Computed properties of LiAlMn4Se8 (F-43m)

LiAlMn4Se8 was built from LiInCo4Se8 (F-43m; itself made from NiCo2S4 by substitution) by replacing In by Al, then replacing Co by Mn.

How was it computed?
PBEsol: plane-wave DFT, gave the structure
SevenNet-l3i5: machine-learned potential, relaxed for itself
r2SCAN: meta-GGA DFT, relaxed for itself

Computing times, on virtual CPUs of a shared Intel Xeon (Granite Rapids) server
Method | k-points | One run
PBEsol | 5×5×5 | 2.3 min on 2 CPUs
r2SCAN | 5×5×5 | 3.6 min on 2 CPUs
SevenNet-l3i5 | n/a | under 1 s on 1 CPU
One run is the wall time to compute the 14-atom cell from scratch, at fixed geometry with those k-points, plus any analysis of its bands, orbitals and charges, which differs between methods.

The formation energy's elemental references include antiferromagnetic fcc Mn. Bulk LiAlMn4Se8 was computed with parallel spins. At its relaxed geometry under PBEsol, the lower of two antiparallel starts ends about 35 meV per magnetic atom lower, so the moment, gap and stability given are not the ground state's.

What does the calculation predict?
Method | Formation energy (eV/atom) | Spin moment per atom (μB) | Volume per atom (Å³) | Bulk modulus (GPa)
PBEsol | −0.525 | 1.02 | 20.18 | n/a
SevenNet-l3i5 | −0.599 | n/a | 21.84 | 57
r2SCAN | −0.869 | 1.14 | 21.64 | n/a

It has no band gap in PBEsol, and the states at the Fermi level are mainly Mn d.

What is known of its stability?
At 0 K, SevenNet-l3i5 finds no imaginary vibration at the zone centre.

Where are the atoms?
The crystal is cubic (F-43m). Its primitive cell in extended XYZ format, in Å:
14
Lattice="0 5.2077 5.2077 5.2077 0 5.2077 5.2077 5.2077 0" pbc="T T T"
Li 7.812 7.812 7.812
Mn 3.966 6.45 6.45
Mn 3.966 3.966 3.966
Mn 6.45 3.966 6.45
Mn 6.45 6.45 3.966
Se 6.427 3.989 3.989
Se 1.404 1.404 1.404
Se 3.803 1.404 3.803
Se 3.803 3.803 1.404
Se 3.989 6.427 3.989
Se 3.989 3.989 6.427
Se 1.404 3.803 3.803
Se 6.427 6.427 6.427
Al 0 0 0